Relaxed structures: TaMoN2

Films of TaMoN2 with (10-10) faces were cut to different thicknesses. Each has the bulk's composition, and bare surfaces. The in-plane lattice was held at the bulk's, and all atoms relaxed.

The (10-10) surface of TaMoN2 (P-3m1), 7.5 Å film, relaxed in PBEsol (GPAW):
12
Lattice="2.8674 0 0 0 5.7275 0 0 0 19.6246" pbc="T T F"
N 0 4.179 6.698
Ta 1.434 5.577 7.294
Mo 1.434 2.846 7.449
N 0 1.364 8.046
N 1.434 4.304 9.003
Ta 0 0 9.812
Mo 0 2.864 9.812
N 1.434 1.424 10.622
N 0 4.363 11.578
Mo 1.434 2.882 12.175
Ta 1.434 0.151 12.331
N 0 1.549 12.926
